Trigonal TaNb2VC2 from first principles

The starting structure is that of Nb2C (P-3m1), with 1/4 of the Nb replaced by V and 1/4 of the Nb replaced by Ta in one ordered arrangement.

We optimised the atoms and lattice with plane-wave PBE in VASP, keeping the symmetry. For comparison we relaxed it with the machine-learned potential PET-OMAD-S.

Computing times, on virtual CPUs of a shared server
Method | k-points | One run
PBE (VASP) | 15×15×4 | not given
rSCAN (Quantum ESPRESSO) | 15×15×4 | 8.9 min on 8 CPUs
PET-OMAD-S | n/a | under 1 s on 1 CPU
One run is the wall time to compute the 6-atom cell from scratch, at fixed geometry with those k-points, plus any analysis of its bands, orbitals and charges, which differs between methods.

The formation energy's elemental references include diamond-cubic C.

data_TaNb2VC2
_symmetry_space_group_name_H-M 'P3m1'
_symmetry_Int_Tables_number 156
_cell_length_a 3.086
_cell_length_b 3.086
_cell_length_c 9.722
_cell_angle_alpha 90
_cell_angle_beta 90
_cell_angle_gamma 120
loop_
_atom_site_label
_atom_site_fract_x
_atom_site_fract_y
_atom_site_fract_z
C1 0.3333 0.6667 0.9878
C2 0.3333 0.6667 0.5044
V1 0 0 0.8786
Nb1 0.6667 0.3333 0.1193
Nb2 0.6667 0.3333 0.6349
Ta1 0 0 0.3749

Ta has 3 C at 2.18 Å; Nb has 3 C at 2.19 Å; V has 3 C at 2.07 Å.

Method | Formation energy (eV/atom) | Volume per atom (Å³) | Bulk modulus (GPa)
PBE | −0.531 | 13.36 | n/a
PET-OMAD-S | −0.536 | 12.98 | 204

It has no band gap in PBE.

At 0 K, PET-OMAD-S finds no imaginary vibration in a supercell of 24 atoms.